Relaxed structures: Ta2WMo3

In Ta2WMo3, every Mo atom was replaced by Ti, Nb or Ru. Each began in the structure of Ta2WMo3, and the atoms and the lattice relaxed within its symmetry.

Ta2WMo3 (Amm2), relaxed in PBEsol:
{"group": "Amm2", "cell": {"a": 3.175, "b": 4.536, "c": 13.382}, "sites": [["Mo", "2a", 0, 0, 0.3362], ["Mo", "2b", 0.5, 0, 0.4973], ["Mo", "2b", 0.5, 0, 0.8355], ["Ta", "2a", 0, 0, 0.6664], ["Ta", "2b", 0.5, 0, 0.1673], ["W", "2a", 0, 0, 0.9973]]}

Ta2WTi3 (Amm2), relaxed in PBEsol:
{"group": "Amm2", "cell": {"a": 3.207, "b": 4.519, "c": 13.819}, "sites": [["Ta", "2a", 0, 0, 0.6701], ["Ta", "2b", 0.5, 0, 0.1586], ["Ti", "2a", 0, 0, 0.3253], ["Ti", "2b", 0.5, 0, 0.4977], ["Ti", "2b", 0.5, 0, 0.8478], ["W", "2a", 0, 0, 0.0005]]}

Ta2WNb3 (Amm2), relaxed in PBEsol:
{"group": "Amm2", "cell": {"a": 3.236, "b": 4.635, "c": 13.761}, "sites": [["Nb", "2a", 0, 0, 0.3336], ["Nb", "2b", 0.5, 0, 0.4999], ["Nb", "2b", 0.5, 0, 0.8367], ["Ta", "2a", 0, 0, 0.6663], ["Ta", "2b", 0.5, 0, 0.1631], ["W", "2a", 0, 0, 0.0004]]}

Ta2WRu3 (Amm2), relaxed in PBEsol:
{"group": "Amm2", "cell": {"a": 3.935, "b": 3.911, "c": 11.892}, "sites": [["Ru", "2a", 0, 0, 0.6582], ["Ru", "2b", 0.5, 0, 0.1566], ["Ru", "2b", 0.5, 0, 0.5079], ["Ta", "2a", 0, 0, 0.3276], ["Ta", "2b", 0.5, 0, 0.8319], ["W", "2a", 0, 0, 0.0179]]}

Ta2WTi3 (Amm2), held on the lattice of Ta2WMo3, relaxed in r2SCAN:
{"group": "Amm2", "cell": {"a": 3.192, "b": 4.58, "c": 13.435}, "sites": [["Ta", "2a", 0, 0, 0.6702], ["Ta", "2b", 0.5, 0, 0.1588], ["Ti", "2a", 0, 0, 0.3266], ["Ti", "2b", 0.5, 0, 0.4981], ["Ti", "2b", 0.5, 0, 0.8461], ["W", "2a", 0, 0, 0.0003]]}

Ta2WTi3 (Amm2), held on the lattice of Ta2WMo3, relaxed in PBEsol:
{"group": "Amm2", "cell": {"a": 3.175, "b": 4.536, "c": 13.382}, "sites": [["Ta", "2a", 0, 0, 0.6699], ["Ta", "2b", 0.5, 0, 0.16], ["Ti", "2a", 0, 0, 0.3281], ["Ti", "2b", 0.5, 0, 0.498], ["Ti", "2b", 0.5, 0, 0.8446], ["W", "2a", 0, 0, 0.9995]]}
